Relaxed structures: CsK2TlCl4

Biaxial strain was applied to CsK2TlCl4 in the (001) plane. Positive strain is tensile. Indices refer to the conventional cell of the ordered crystal (P2/m). On the hexagonal axes of the simpler crystal in which Cs and Tl aren't told apart, (001) is of the type {0001}. The atoms and the rest of the lattice relaxed, so that the only stress is the imposed one.

CsK2TlCl4 (P2/m), relaxed in r2SCAN+SOC (our DFT code):
{"group": "P2/m", "cell": {"a": 7.917, "b": 4.571, "c": 8.043, "beta": 109.09}, "sites": [["Cl", "2m", 0.2551, 0, 0.7352], ["Cl", "2n", 0.2684, 0.5, 0.2727], ["Cs", "1a", 0, 0, 0], ["K", "1f", 0, 0.5, 0.5], ["K", "1g", 0.5, 0, 0.5], ["Tl", "1e", 0.5, 0.5, 0]]}

CsK2TlCl4 (P2/m), relaxed in OFR2 (VASP):
{"group": "P2/m", "cell": {"a": 7.792, "b": 4.494, "c": 7.912, "beta": 109.06}, "sites": [["Cl", "2m", 0.2548, 0, 0.7346], ["Cl", "2n", 0.2681, 0.5, 0.2725], ["Cs", "1a", 0, 0, 0], ["K", "1f", 0, 0.5, 0.5], ["K", "1g", 0.5, 0, 0.5], ["Tl", "1e", 0.5, 0.5, 0]]}

CsK2TlCl4 (P2/m), relaxed in HSE06 (our DFT code):
{"group": "P2/m", "cell": {"a": 8.018, "b": 4.628, "c": 8.077, "beta": 109.25}, "sites": [["Cl", "2m", 0.2538, 0, 0.7359], ["Cl", "2n", 0.2664, 0.5, 0.2707], ["Cs", "1a", 0, 0, 0], ["K", "1f", 0, 0.5, 0.5], ["K", "1g", 0.5, 0, 0.5], ["Tl", "1e", 0.5, 0.5, 0]]}

CsK2TlCl4 (P2/m), relaxed in HISS (our DFT code):
{"group": "P2/m", "cell": {"a": 7.96, "b": 4.594, "c": 8.029, "beta": 109.23}, "sites": [["Cl", "2m", 0.2544, 0, 0.7363], ["Cl", "2n", 0.2667, 0.5, 0.2706], ["Cs", "1a", 0, 0, 0], ["K", "1f", 0, 0.5, 0.5], ["K", "1g", 0.5, 0, 0.5], ["Tl", "1e", 0.5, 0.5, 0]]}

CsK2TlCl4 (P2/m), +0.8% biaxial strain in the (001) plane, relaxed in r2SCAN (our DFT code):
{"group": "P2/m", "cell": {"a": 7.986, "b": 4.609, "c": 7.987, "beta": 109.4}, "sites": [["Cl", "2m", 0.2652, 0, 0.7453], ["Cl", "2n", 0.2726, 0.5, 0.2683], ["Cs", "1a", 0, 0, 0], ["K", "1e", 0.5, 0.5, 0], ["K", "1g", 0.5, 0, 0.5], ["Tl", "1f", 0, 0.5, 0.5]]}

CsK2TlCl4 (P2/m), +0.8% biaxial strain in the (001) plane, relaxed in PBEsol (our DFT code):
{"group": "P2/m", "cell": {"a": 7.858, "b": 4.569, "c": 7.913, "beta": 109.53}, "sites": [["Cl", "2m", 0.2625, 0, 0.7444], ["Cl", "2n", 0.2697, 0.5, 0.2678], ["Cs", "1a", 0, 0, 0], ["K", "1e", 0.5, 0.5, 0], ["K", "1g", 0.5, 0, 0.5], ["Tl", "1f", 0, 0.5, 0.5]]}

CsK2TlCl4 (P2/m), +0.8% biaxial strain in the (001) plane, relaxed in LDA (VASP):
{"group": "P2/m", "cell": {"a": 7.684, "b": 4.451, "c": 7.715, "beta": 109.45}, "sites": [["Cl", "2m", 0.2648, 0, 0.7445], ["Cl", "2n", 0.2726, 0.5, 0.2692], ["Cs", "1a", 0, 0, 0], ["K", "1e", 0.5, 0.5, 0], ["K", "1g", 0.5, 0, 0.5], ["Tl", "1f", 0, 0.5, 0.5]]}

CsK2TlCl4 (P2/m), +0.8% biaxial strain in the (001) plane, relaxed in r2SCAN+SOC (our DFT code):
{"group": "P2/m", "cell": {"a": 7.981, "b": 4.607, "c": 7.981, "beta": 109.4}, "sites": [["Cl", "2m", 0.255, 0, 0.7351], ["Cl", "2n", 0.2685, 0.5, 0.2725], ["Cs", "1a", 0, 0, 0], ["K", "1f", 0, 0.5, 0.5], ["K", "1g", 0.5, 0, 0.5], ["Tl", "1e", 0.5, 0.5, 0]]}

CsK2TlCl4 (P2/m), +0.8% biaxial strain in the (001) plane, relaxed in OFR2 (VASP):
{"group": "P2/m", "cell": {"a": 7.846, "b": 4.53, "c": 7.854, "beta": 109.4}, "sites": [["Cl", "2m", 0.2655, 0, 0.7454], ["Cl", "2n", 0.2723, 0.5, 0.2681], ["Cs", "1a", 0, 0, 0], ["K", "1e", 0.5, 0.5, 0], ["K", "1g", 0.5, 0, 0.5], ["Tl", "1f", 0, 0.5, 0.5]]}

CsK2TlCl4 (P2/m), +0.8% biaxial strain in the (001) plane, relaxed in HSE06 (our DFT code):
{"group": "P2/m", "cell": {"a": 8.023, "b": 4.665, "c": 8.082, "beta": 109.55}, "sites": [["Cl", "2m", 0.2643, 0, 0.7463], ["Cl", "2n", 0.2705, 0.5, 0.2664], ["Cs", "1a", 0, 0, 0], ["K", "1e", 0.5, 0.5, 0], ["K", "1g", 0.5, 0, 0.5], ["Tl", "1f", 0, 0.5, 0.5]]}

CsK2TlCl4 (P2/m), +0.8% biaxial strain in the (001) plane, relaxed in HISS (our DFT code):
{"group": "P2/m", "cell": {"a": 7.973, "b": 4.631, "c": 8.024, "beta": 109.53}, "sites": [["Cl", "2m", 0.2638, 0, 0.7458], ["Cl", "2n", 0.2703, 0.5, 0.2667], ["Cs", "1a", 0, 0, 0], ["K", "1e", 0.5, 0.5, 0], ["K", "1g", 0.5, 0, 0.5], ["Tl", "1f", 0, 0.5, 0.5]]}

CsK2TlCl4 (P2/m), +1.6% biaxial strain in the (001) plane, relaxed in r2SCAN (our DFT code):
{"group": "P2/m", "cell": {"a": 7.923, "b": 4.646, "c": 8.051, "beta": 109.72}, "sites": [["Cl", "2m", 0.2654, 0, 0.7455], ["Cl", "2n", 0.2724, 0.5, 0.2683], ["Cs", "1a", 0, 0, 0], ["K", "1e", 0.5, 0.5, 0], ["K", "1g", 0.5, 0, 0.5], ["Tl", "1f", 0, 0.5, 0.5]]}

CsK2TlCl4 (P2/m), +1.6% biaxial strain in the (001) plane, relaxed in PBEsol (our DFT code):
{"group": "P2/m", "cell": {"a": 7.797, "b": 4.605, "c": 7.976, "beta": 109.85}, "sites": [["Cl", "2m", 0.2627, 0, 0.7445], ["Cl", "2n", 0.2694, 0.5, 0.2678], ["Cs", "1a", 0, 0, 0], ["K", "1e", 0.5, 0.5, 0], ["K", "1g", 0.5, 0, 0.5], ["Tl", "1f", 0, 0.5, 0.5]]}

CsK2TlCl4 (P2/m), +1.6% biaxial strain in the (001) plane, relaxed in LDA (VASP):
{"group": "P2/m", "cell": {"a": 7.615, "b": 4.486, "c": 7.776, "beta": 109.8}, "sites": [["Cl", "2m", 0.2649, 0, 0.7447], ["Cl", "2n", 0.2726, 0.5, 0.2692], ["Cs", "1a", 0, 0, 0], ["K", "1e", 0.5, 0.5, 0], ["K", "1g", 0.5, 0, 0.5], ["Tl", "1f", 0, 0.5, 0.5]]}

CsK2TlCl4 (P2/m), +1.6% biaxial strain in the (001) plane, relaxed in r2SCAN+SOC (our DFT code):
{"group": "P2/m", "cell": {"a": 7.918, "b": 4.644, "c": 8.044, "beta": 109.72}, "sites": [["Cl", "2m", 0.2651, 0, 0.7452], ["Cl", "2n", 0.2722, 0.5, 0.2685], ["Cs", "1a", 0, 0, 0], ["K", "1e", 0.5, 0.5, 0], ["K", "1g", 0.5, 0, 0.5], ["Tl", "1f", 0, 0.5, 0.5]]}

CsK2TlCl4 (P2/m), +1.6% biaxial strain in the (001) plane, relaxed in OFR2 (VASP):
{"group": "P2/m", "cell": {"a": 7.782, "b": 4.566, "c": 7.916, "beta": 109.73}, "sites": [["Cl", "2m", 0.2657, 0, 0.7454], ["Cl", "2n", 0.2721, 0.5, 0.2682], ["Cs", "1a", 0, 0, 0], ["K", "1e", 0.5, 0.5, 0], ["K", "1g", 0.5, 0, 0.5], ["Tl", "1f", 0, 0.5, 0.5]]}

CsK2TlCl4 (P2/m), +1.6% biaxial strain in the (001) plane, relaxed in HSE06 (our DFT code):
{"group": "P2/m", "cell": {"a": 7.968, "b": 4.702, "c": 8.146, "beta": 109.85}, "sites": [["Cl", "2m", 0.2645, 0, 0.7465], ["Cl", "2n", 0.2701, 0.5, 0.2664], ["Cs", "1a", 0, 0, 0], ["K", "1e", 0.5, 0.5, 0], ["K", "1g", 0.5, 0, 0.5], ["Tl", "1f", 0, 0.5, 0.5]]}

CsK2TlCl4 (P2/m), +1.6% biaxial strain in the (001) plane, relaxed in HISS (our DFT code):
{"group": "P2/m", "cell": {"a": 7.917, "b": 4.667, "c": 8.088, "beta": 109.84}, "sites": [["Cl", "2m", 0.2639, 0, 0.7459], ["Cl", "2n", 0.27, 0.5, 0.2667], ["Cs", "1a", 0, 0, 0], ["K", "1e", 0.5, 0.5, 0], ["K", "1g", 0.5, 0, 0.5], ["Tl", "1f", 0, 0.5, 0.5]]}

CsK2TlCl4 (P2/m), +2.4% biaxial strain in the (001) plane, relaxed in r2SCAN (our DFT code):
{"group": "P2/m", "cell": {"a": 7.858, "b": 4.683, "c": 8.114, "beta": 110.05}, "sites": [["Cl", "2m", 0.2656, 0, 0.7457], ["Cl", "2n", 0.2721, 0.5, 0.2684], ["Cs", "1a", 0, 0, 0], ["K", "1e", 0.5, 0.5, 0], ["K", "1g", 0.5, 0, 0.5], ["Tl", "1f", 0, 0.5, 0.5]]}

CsK2TlCl4 (P2/m), +2.4% biaxial strain in the (001) plane, relaxed in PBEsol (our DFT code):
{"group": "P2/m", "cell": {"a": 7.735, "b": 4.641, "c": 8.039, "beta": 110.18}, "sites": [["Cl", "2m", 0.2628, 0, 0.7447], ["Cl", "2n", 0.2691, 0.5, 0.2678], ["Cs", "1a", 0, 0, 0], ["K", "1e", 0.5, 0.5, 0], ["K", "1g", 0.5, 0, 0.5], ["Tl", "1f", 0, 0.5, 0.5]]}

CsK2TlCl4 (P2/m), +2.4% biaxial strain in the (001) plane, relaxed in LDA (VASP):
{"group": "P2/m", "cell": {"a": 7.544, "b": 4.522, "c": 7.837, "beta": 110.16}, "sites": [["Cl", "2m", 0.2651, 0, 0.7449], ["Cl", "2n", 0.2725, 0.5, 0.2693], ["Cs", "1a", 0, 0, 0], ["K", "1e", 0.5, 0.5, 0], ["K", "1g", 0.5, 0, 0.5], ["Tl", "1f", 0, 0.5, 0.5]]}

CsK2TlCl4 (P2/m), +2.4% biaxial strain in the (001) plane, relaxed in r2SCAN+SOC (our DFT code):
{"group": "P2/m", "cell": {"a": 7.854, "b": 4.68, "c": 8.108, "beta": 110.05}, "sites": [["Cl", "2m", 0.2653, 0, 0.7453], ["Cl", "2n", 0.272, 0.5, 0.2686], ["Cs", "1a", 0, 0, 0], ["K", "1e", 0.5, 0.5, 0], ["K", "1g", 0.5, 0, 0.5], ["Tl", "1f", 0, 0.5, 0.5]]}

CsK2TlCl4 (P2/m), +2.4% biaxial strain in the (001) plane, relaxed in OFR2 (VASP):
{"group": "P2/m", "cell": {"a": 7.715, "b": 4.602, "c": 7.979, "beta": 110.07}, "sites": [["Cl", "2m", 0.266, 0, 0.7456], ["Cl", "2n", 0.2719, 0.5, 0.2682], ["Cs", "1a", 0, 0, 0], ["K", "1e", 0.5, 0.5, 0], ["K", "1g", 0.5, 0, 0.5], ["Tl", "1f", 0, 0.5, 0.5]]}

CsK2TlCl4 (P2/m), +2.4% biaxial strain in the (001) plane, relaxed in HSE06 (our DFT code):
{"group": "P2/m", "cell": {"a": 7.913, "b": 4.739, "c": 8.21, "beta": 110.15}, "sites": [["Cl", "2m", 0.2647, 0, 0.7466], ["Cl", "2n", 0.2697, 0.5, 0.2664], ["Cs", "1a", 0, 0, 0], ["K", "1e", 0.5, 0.5, 0], ["K", "1g", 0.5, 0, 0.5], ["Tl", "1f", 0, 0.5, 0.5]]}

CsK2TlCl4 (P2/m), +2.4% biaxial strain in the (001) plane, relaxed in HISS (our DFT code):
{"group": "P2/m", "cell": {"a": 7.86, "b": 4.704, "c": 8.151, "beta": 110.15}, "sites": [["Cl", "2m", 0.2641, 0, 0.7461], ["Cl", "2n", 0.2696, 0.5, 0.2667], ["Cs", "1a", 0, 0, 0], ["K", "1e", 0.5, 0.5, 0], ["K", "1g", 0.5, 0, 0.5], ["Tl", "1f", 0, 0.5, 0.5]]}

CsK2TlCl4 (P2/m), +2.4% biaxial strain in the (001) plane, other dimensions held, relaxed in r2SCAN (our DFT code):
{"group": "P2/m", "cell": {"a": 8.068, "b": 4.683, "c": 8.114, "beta": 109.52}, "sites": [["Cl", "2m", 0.2642, 0, 0.7451], ["Cl", "2n", 0.2713, 0.5, 0.2679], ["Cs", "1a", 0, 0, 0], ["K", "1e", 0.5, 0.5, 0], ["K", "1g", 0.5, 0, 0.5], ["Tl", "1f", 0, 0.5, 0.5]]}

CsK2TlCl4 (P2/m), +2.4% biaxial strain in the (001) plane, other dimensions held, relaxed in PBEsol (our DFT code):
{"group": "P2/m", "cell": {"a": 7.938, "b": 4.641, "c": 8.039, "beta": 109.65}, "sites": [["Cl", "2m", 0.2614, 0, 0.744], ["Cl", "2n", 0.2682, 0.5, 0.2675], ["Cs", "1a", 0, 0, 0], ["K", "1e", 0.5, 0.5, 0], ["K", "1g", 0.5, 0, 0.5], ["Tl", "1f", 0, 0.5, 0.5]]}

CsK2TlCl4 (P2/m), +2.4% biaxial strain in the (001) plane, other dimensions held, relaxed in LDA (VASP):
{"group": "P2/m", "cell": {"a": 7.772, "b": 4.522, "c": 7.837, "beta": 109.54}, "sites": [["Cl", "2m", 0.2634, 0, 0.744], ["Cl", "2n", 0.2711, 0.5, 0.2689], ["Cs", "1a", 0, 0, 0], ["K", "1e", 0.5, 0.5, 0], ["K", "1g", 0.5, 0, 0.5], ["Tl", "1f", 0, 0.5, 0.5]]}

CsK2TlCl4 (P2/m), +2.4% biaxial strain in the (001) plane, other dimensions held, relaxed in r2SCAN+SOC (our DFT code):
{"group": "P2/m", "cell": {"a": 8.064, "b": 4.68, "c": 8.108, "beta": 109.52}, "sites": [["Cl", "2m", 0.2639, 0, 0.7448], ["Cl", "2n", 0.2711, 0.5, 0.2682], ["Cs", "1a", 0, 0, 0], ["K", "1e", 0.5, 0.5, 0], ["K", "1g", 0.5, 0, 0.5], ["Tl", "1f", 0, 0.5, 0.5]]}

CsK2TlCl4 (P2/m), +2.4% biaxial strain in the (001) plane, other dimensions held, relaxed in OFR2 (VASP):
{"group": "P2/m", "cell": {"a": 7.932, "b": 4.602, "c": 7.979, "beta": 109.49}, "sites": [["Cl", "2m", 0.2646, 0, 0.7452], ["Cl", "2n", 0.2707, 0.5, 0.268], ["Cs", "1a", 0, 0, 0], ["K", "1e", 0.5, 0.5, 0], ["K", "1g", 0.5, 0, 0.5], ["Tl", "1f", 0, 0.5, 0.5]]}

CsK2TlCl4 (P2/m), +2.4% biaxial strain in the (001) plane, other dimensions held, relaxed in HSE06 (our DFT code):
{"group": "P2/m", "cell": {"a": 8.099, "b": 4.739, "c": 8.21, "beta": 109.68}, "sites": [["Cl", "2m", 0.2635, 0, 0.7462], ["Cl", "2n", 0.2692, 0.5, 0.266], ["Cs", "1a", 0, 0, 0], ["K", "1e", 0.5, 0.5, 0], ["K", "1g", 0.5, 0, 0.5], ["Tl", "1f", 0, 0.5, 0.5]]}

CsK2TlCl4 (P2/m), +2.4% biaxial strain in the (001) plane, other dimensions held, relaxed in HISS (our DFT code):
{"group": "P2/m", "cell": {"a": 8.05, "b": 4.704, "c": 8.151, "beta": 109.66}, "sites": [["Cl", "2m", 0.2628, 0, 0.7456], ["Cl", "2n", 0.2689, 0.5, 0.2663], ["Cs", "1a", 0, 0, 0], ["K", "1e", 0.5, 0.5, 0], ["K", "1g", 0.5, 0, 0.5], ["Tl", "1f", 0, 0.5, 0.5]]}
